Relaxed structures: Cd2Zn2SSe3

In Cd2Zn2SSe3, one Se atom in 12 (next to 4 Zn) was replaced by As, Br or Te. All runs used one cell of 32 atoms, in which the atoms and the lattice relaxed.

Cd2Zn2SSe3 (R3m), relaxed in r2SCAN+D3(BJ):
{"group": "R3m", "cell": {"a": 4.077, "c": 40.723}, "sites": [["Cd", "3a", 0, 0, 0.2565], ["Cd", "3a", 0, 0, 0.4989], ["S", "3a", 0, 0, 0.3184], ["Se", "3a", 0, 0, 0.0607], ["Se", "3a", 0, 0, 0.563], ["Se", "3a", 0, 0, 0.8057], ["Zn", "3a", 0, 0, 0.0008], ["Zn", "3a", 0, 0, 0.746]]}

As substituting for Se (next to 4 Zn) in Cd2Zn2SSe3 (R3m), 1 in 12, spin-polarized, relaxed in r2SCAN:
{"group": "R3m", "cell": {"a": 8.173, "c": 41.141}, "sites": [["As", "3a", 0, 0, 0.9396], ["Cd", "3a", 0, 0, 0.4999], ["Cd", "3a", 0, 0, 0.7431], ["Cd", "9b", 0.0005, 0.5002, 0.5011], ["Cd", "9b", 0.001, 0.5005, 0.7433], ["S", "3a", 0, 0, 0.6816], ["S", "9b", 0.1677, 0.3353, 0.0155], ["Se", "3a", 0, 0, 0.1946], ["Se", "3a", 0, 0, 0.4368], ["Se", "9b", 0.0005, 0.5003, 0.4373], ["Se", "9b", 0.0027, 0.5013, 0.1944], ["Se", "9b", 0.1671, 0.3343, 0.2726], ["Zn", "3a", 0, 0, 0.2544], ["Zn", "3a", 0, 0, 0.9976], ["Zn", "9b", 0.0022, 0.5011, 0.9992], ["Zn", "9b", 0.1705, 0.341, 0.5874]]}

As substituting for Se (next to 4 Zn) in Cd2Zn2SSe3 (R3m), 1 in 12, spin-polarized, relaxed in PBEsol:
{"group": "R3m", "cell": {"a": 8.114, "c": 40.814}, "sites": [["As", "3a", 0, 0, 0.4396], ["Cd", "3a", 0, 0, 0.243], ["Cd", "3a", 0, 0, 0.9997], ["Cd", "9b", 0.0008, 0.5004, 0.001], ["Cd", "9b", 0.0012, 0.5006, 0.2432], ["S", "3a", 0, 0, 0.1817], ["S", "9b", 0.1675, 0.335, 0.5155], ["Se", "3a", 0, 0, 0.6945], ["Se", "3a", 0, 0, 0.9366], ["Se", "9b", 0.0005, 0.5003, 0.9372], ["Se", "9b", 0.0031, 0.5016, 0.6943], ["Se", "9b", 0.1672, 0.3345, 0.7726], ["Zn", "3a", 0, 0, 0.4978], ["Zn", "3a", 0, 0, 0.7545], ["Zn", "9b", 0.0022, 0.5011, 0.4994], ["Zn", "9b", 0.1705, 0.3409, 0.0875]]}

As substituting for Se (next to 4 Zn) in Cd2Zn2SSe3 (R3m), 1 in 12, spin-polarized, relaxed in r2SCAN+D3(BJ):
{"group": "R3m", "cell": {"a": 8.121, "c": 40.969}, "sites": [["As", "3a", 0, 0, 0.4396], ["Cd", "3a", 0, 0, 0.2429], ["Cd", "3a", 0, 0, 0.9997], ["Cd", "9b", 0.0006, 0.5003, 0.0011], ["Cd", "9b", 0.0013, 0.5006, 0.2432], ["S", "3a", 0, 0, 0.1815], ["S", "9b", 0.1675, 0.3351, 0.5154], ["Se", "3a", 0, 0, 0.6947], ["Se", "3a", 0, 0, 0.9367], ["Se", "9b", 0.0006, 0.5003, 0.9374], ["Se", "9b", 0.003, 0.5015, 0.6945], ["Se", "9b", 0.1672, 0.3344, 0.7727], ["Zn", "3a", 0, 0, 0.4977], ["Zn", "3a", 0, 0, 0.7545], ["Zn", "9b", 0.0021, 0.501, 0.4993], ["Zn", "9b", 0.1704, 0.3407, 0.0875]]}

Br substituting for Se (next to 4 Zn) in Cd2Zn2SSe3 (R3m), 1 in 12, relaxed in r2SCAN:
{"group": "R3m", "cell": {"a": 8.266, "c": 41.094}, "sites": [["Br", "3a", 0, 0, 0.5611], ["Cd", "3a", 0, 0, 0.7559], ["Cd", "3a", 0, 0, 0.9996], ["Cd", "9b", 0.0001, 0.5001, 0.7562], ["Cd", "9b", 0.002, 0.501, 0.9994], ["S", "3a", 0, 0, 0.818], ["S", "9b", 0.167, 0.3341, 0.1518], ["Se", "3a", 0, 0, 0.0635], ["Se", "3a", 0, 0, 0.3061], ["Se", "9b", 0.0003, 0.5002, 0.0633], ["Se", "9b", 0.0009, 0.5005, 0.3064], ["Se", "9b", 0.168, 0.336, 0.8934], ["Zn", "3a", 0, 0, 0.2471], ["Zn", "3a", 0, 0, 0.4946], ["Zn", "9b", 0.0029, 0.5015, 0.4994], ["Zn", "9b", 0.1814, 0.3628, 0.5813]]}

Br substituting for Se (next to 4 Zn) in Cd2Zn2SSe3 (R3m), 1 in 12, relaxed in PBEsol:
{"group": "R3m", "cell": {"a": 8.207, "c": 40.734}, "sites": [["Br", "3a", 0, 0, 0.9389], ["Cd", "3a", 0, 0, 0.5005], ["Cd", "3a", 0, 0, 0.7441], ["Cd", "9b", 0.1669, 0.3337, 0.0771], ["Cd", "9b", 0.1677, 0.3354, 0.8338], ["S", "3a", 0, 0, 0.682], ["S", "9b", 0.0005, 0.5002, 0.6816], ["Se", "3a", 0, 0, 0.1937], ["Se", "3a", 0, 0, 0.4365], ["Se", "9b", 0.0031, 0.5015, 0.94], ["Se", "9b", 0.1669, 0.3338, 0.7699], ["Se", "9b", 0.1674, 0.3347, 0.5267], ["Zn", "3a", 0, 0, 0.0054], ["Zn", "3a", 0, 0, 0.2529], ["Zn", "9b", 0.0277, 0.5138, 0.2521], ["Zn", "9b", 0.1681, 0.3362, 0.3342]]}

Br substituting for Se (next to 4 Zn) in Cd2Zn2SSe3 (R3m), 1 in 12, relaxed in r2SCAN+D3(BJ):
{"group": "R3m", "cell": {"a": 8.214, "c": 40.895}, "sites": [["Br", "3a", 0, 0, 0.439], ["Cd", "3a", 0, 0, 0.0005], ["Cd", "3a", 0, 0, 0.2439], ["Cd", "9b", 0.1669, 0.3338, 0.5769], ["Cd", "9b", 0.1676, 0.3353, 0.3338], ["S", "3a", 0, 0, 0.1818], ["S", "9b", 0.0005, 0.5003, 0.1813], ["Se", "3a", 0, 0, 0.694], ["Se", "3a", 0, 0, 0.9366], ["Se", "9b", 0.0029, 0.5015, 0.44], ["Se", "9b", 0.1669, 0.3338, 0.27], ["Se", "9b", 0.1673, 0.3346, 0.0271], ["Zn", "3a", 0, 0, 0.5053], ["Zn", "3a", 0, 0, 0.753], ["Zn", "9b", 0.0282, 0.5141, 0.7522], ["Zn", "9b", 0.168, 0.3361, 0.834]]}

Te substituting for Se (next to 4 Zn) in Cd2Zn2SSe3 (R3m), 1 in 12, relaxed in r2SCAN:
{"group": "R3m", "cell": {"a": 8.254, "c": 41.039}, "sites": [["Cd", "3a", 0, 0, 0.0007], ["Cd", "3a", 0, 0, 0.756], ["Cd", "9b", 0.1667, 0.3334, 0.3318], ["Cd", "9b", 0.1675, 0.335, 0.0891], ["S", "3a", 0, 0, 0.818], ["S", "9b", 0.0019, 0.5009, 0.8175], ["Se", "3a", 0, 0, 0.0641], ["Se", "3a", 0, 0, 0.3058], ["Se", "9b", 0.1669, 0.3338, 0.8939], ["Se", "9b", 0.1669, 0.3339, 0.3961], ["Se", "9b", 0.1688, 0.3376, 0.6402], ["Te", "3a", 0, 0, 0.5613], ["Zn", "3a", 0, 0, 0.2463], ["Zn", "3a", 0, 0, 0.4982], ["Zn", "9b", 0.0004, 0.5002, 0.5005], ["Zn", "9b", 0.1741, 0.3482, 0.5807]]}

Te substituting for Se (next to 4 Zn) in Cd2Zn2SSe3 (R3m), 1 in 12, relaxed in PBEsol:
{"group": "R3m", "cell": {"a": 8.196, "c": 40.701}, "sites": [["Cd", "3a", 0, 0, 0.244], ["Cd", "3a", 0, 0, 0.9991], ["Cd", "9b", 0.0001, 0.5001, 0.0015], ["Cd", "9b", 0.0017, 0.5009, 0.2442], ["S", "3a", 0, 0, 0.182], ["S", "9b", 0.1675, 0.3351, 0.5158], ["Se", "3a", 0, 0, 0.694], ["Se", "3a", 0, 0, 0.9357], ["Se", "9b", 0.0006, 0.5003, 0.9372], ["Se", "9b", 0.0006, 0.5003, 0.4395], ["Se", "9b", 0.0043, 0.5022, 0.693], ["Te", "3a", 0, 0, 0.4387], ["Zn", "3a", 0, 0, 0.502], ["Zn", "3a", 0, 0, 0.7537], ["Zn", "9b", 0.015, 0.5075, 0.7527], ["Zn", "9b", 0.1669, 0.3337, 0.8332]]}

Te substituting for Se (next to 4 Zn) in Cd2Zn2SSe3 (R3m), 1 in 12, relaxed in r2SCAN+D3(BJ):
{"group": "R3m", "cell": {"a": 8.203, "c": 40.854}, "sites": [["Cd", "3a", 0, 0, 0.001], ["Cd", "3a", 0, 0, 0.7562], ["Cd", "9b", 0.1667, 0.3334, 0.3318], ["Cd", "9b", 0.1677, 0.3354, 0.0893], ["S", "3a", 0, 0, 0.8181], ["S", "9b", 0.0018, 0.5009, 0.8176], ["Se", "3a", 0, 0, 0.0643], ["Se", "3a", 0, 0, 0.3057], ["Se", "9b", 0.1669, 0.3339, 0.8938], ["Se", "9b", 0.167, 0.334, 0.396], ["Se", "9b", 0.169, 0.3379, 0.6401], ["Te", "3a", 0, 0, 0.5613], ["Zn", "3a", 0, 0, 0.2462], ["Zn", "3a", 0, 0, 0.4982], ["Zn", "9b", 0.0004, 0.5002, 0.5004], ["Zn", "9b", 0.1742, 0.3485, 0.5806]]}
